MnFeSiO4 (P212121)

The starting structure is Materials Project mp-1221755.

VASP relaxed the atoms and the lattice in PBE+U, with PBE PAW potentials (O, Si, Mn_pv, Fe_pv), a 520 eV cutoff, Gaussian smearing of 0.05 eV, U = 3.9 eV on Mn d, U = 5.3 eV on Fe d and 2×4×5 k-points along the computed cell's own vectors. r2SCAN was run once at that geometry, with no U, from the same starting spins. The spins are collinear and spin–orbit coupling is left out, so no moment has an orbital part. An atom's moment is the part within a sphere round it, so the atoms' moments needn't add up to the cell's. In a test, such moments on V to Ni lay typically 0.2 to 0.4 μB from measured ordered moments. In a test, a search of spin orders like the one below ended with antiparallel spins for three in four known antiferromagnets, and with parallel ones for seven in eight ferromagnets.

Computing times, on virtual CPUs of a shared Intel Xeon server
Method | k-points | Work | Runs | Total CPU time
PBE+U (VASP) | 2×4×5 | 1 cell of 28 atoms, relaxed | 7 | 6.9 h
r2SCAN (VASP) | 2×4×5 | 1 cell of 28 atoms, fixed geometry | 1 | 3.9 h
A total includes any relaxation, mostly from another method's geometry, and further runs for band edges, spin states, other properties or references, whose cells and meshes can differ.

The relaxed crystal lies within 0.1 Å of the higher symmetry Pnma. In a test of crystals so near a higher symmetry, about one in twenty had stopped over 1 meV per atom short of its minimum. The PBE+U formation energy is against the pure elements, each relaxed by the same method but with no U on Mn or Fe. It includes the fitted corrections of Wang et al. (2021) that the Materials Project uses: −0.687 eV for each O, −1.668 eV for each Mn and −2.256 eV for each Fe. In a test on known compounds, such values lay typically 0.05 eV per atom from measured enthalpies, and over 0.18 in one case of ten. It doesn't show whether the crystal is stable against other compounds.

Property | Method and value
Net spin moment of the 28-atom cell | PBE+U gives 0.00 μB, r2SCAN gives 0.00 μB
Formation energy | PBE+U gives −2.441 eV/atom
Volume | PBE+U gives 11.69 Å³ per atom

In PBE+U the state given has antiparallel spins that cancel, and a gap at the computed k-points. Its spins started with sizes of 5 μB on Mn and 5 μB on Fe. The crystal was first relaxed from a start with parallel spins, and two other patterns of signs were then tried at that geometry. The lower lay 19 meV per atom of Fe or Mn below the first state, so it was relaxed in its turn and is the one given. The first had parallel spins, with a net moment of 36.00 μB for this cell. An order that wasn't tried may lie lower. The relaxation kept the symmetry of the atoms and their starting spins. Any distortions of under 0.02 Å were then averaged out. The crystal started in the space group Pnma and ended in P212121. That change may belong to this one state at 0 K, and need not be seen in a sample.

The crystal is orthorhombic (P212121). Its 28-atom cell in POSCAR format:
MnFeSiO4
1.0
10.6117 0 0
0 6.2523 0
0 0 4.9343
O Si Mn Fe
16 4 4 4
Direct
0.3328 0.963 0.7902
0.8328 0.537 0.7098
0.6672 0.463 0.2098
0.1672 0.037 0.2902
0.668 0.0404 0.2109
0.168 0.4596 0.2891
0.332 0.5404 0.7891
0.832 0.9596 0.7109
0.0454 0.7492 0.7055
0.5454 0.7508 0.7945
0.9546 0.2492 0.2945
0.4546 0.2508 0.2055
0.404 0.7507 0.2623
0.904 0.7493 0.2377
0.596 0.2507 0.7377
0.096 0.2493 0.7623
0.4007 0.751 0.9306
0.9007 0.749 0.5694
0.5993 0.251 0.0694
0.0993 0.249 0.4306
0.499 0.0017 0.5002
0.999 0.4983 0.9998
0.501 0.5017 0.4998
0.001 0.9983 0.0002
0.2197 0.7494 0.4852
0.7197 0.7506 0.0148
0.7803 0.2494 0.5148
0.2803 0.2506 0.9852

Spin moments in μB, in the same order of atoms:
PBE+U: 0.01 0.01 −0.01 −0.01 0.02 0.02 −0.02 −0.02 0.02 0.02 −0.02 −0.02 0.02 0.02 −0.02 −0.02 0.00 0.00 0.00 0.00 4.62 4.62 −4.62 −4.62 3.75 3.75 −3.75 −3.75
r2SCAN: 0.01 0.01 −0.01 −0.01 0.04 0.04 −0.04 −0.04 0.03 0.03 −0.03 −0.03 0.02 0.02 −0.02 −0.02 0.00 0.00 0.00 0.00 4.54 4.54 −4.54 −4.54 3.64 3.64 −3.64 −3.64